Crystal record: EuAuCd (Pnma)

The starting structure is Materials Project mp-11084.

VASP relaxed the atoms and the lattice in PBE+U, with PBE PAW potentials (Cd, Eu, Au), a 520 eV cutoff, Gaussian smearing of 0.1 eV, U = 6 eV on Eu f and 4×6×3 k-points along the computed cell's own vectors. The spins are collinear and spin–orbit coupling is left out, so no moment has an orbital part. An atom's moment is the part within a sphere round it, so the atoms' moments needn't add up to the cell's. In a test, a search of spin orders like the one below ended with antiparallel spins for three in four known antiferromagnets, and with parallel ones for seven in eight ferromagnets.

Computing times, on virtual CPUs of a shared Intel Xeon server
Method | k-points | Work | Runs | Total CPU time
PBE+U (VASP) | 4×6×3 | 1 cell of 12 atoms, relaxed | 6 | 56 h
A total includes any relaxation, mostly from another method's geometry, and further runs for band edges, spin states, other properties or references, whose cells and meshes can differ.

The PBE+U formation energy is against the pure elements, each relaxed by the same method, and has no fitted corrections. In a test on known compounds, such values lay typically 0.05 eV per atom from measured enthalpies, and over 0.18 in one case of ten. It doesn't show whether the crystal is stable against other compounds.

The crystal is orthorhombic, Pnma (No. 62), with a = 7.632 Å, b = 4.636 Å, c = 8.922 Å. These and the sites are of the conventional cell, and the computed one has 12 atoms.

Element | Site | Position | Spin moment in PBE+U (μB)
Cd | 4c | 0.1461, 1/4, 0.5608 | 0.00
Eu | 4c | 0.0361, 1/4, 0.1839 | 6.75
Au | 4c | 0.2394, 3/4, 0.3754 | −0.01

Property | Method and value
Net spin moment of the 12-atom cell | PBE+U gives 28.82 μB
Formation energy | PBE+U gives −0.619 eV/atom
Volume | PBE+U gives 26.31 Å³ per atom

In PBE+U the state given has parallel spins, and no gap or one of under 0.1 eV. Its spins started with sizes of 7 μB on Eu. The crystal was first relaxed from a start with parallel spins, and two other patterns of signs were then tried at that geometry. The first state is the one given. The nearest other had antiparallel spins that cancel, and lay 4 meV per atom of Eu above it. So small a difference leaves the true order open. The relaxation kept the symmetry of the atoms and their starting spins. Any distortions of under 0.02 Å were then averaged out.

The measured lattice constant a is 7.552 Å (Mishra et al., 2001), while PBE+U gives 7.632 Å. The measured lattice constant b is 4.5059 Å (Mishra et al., 2001), while PBE+U gives 4.636 Å. The measured lattice constant c is 8.786 Å (Mishra et al., 2001), while PBE+U gives 8.922 Å.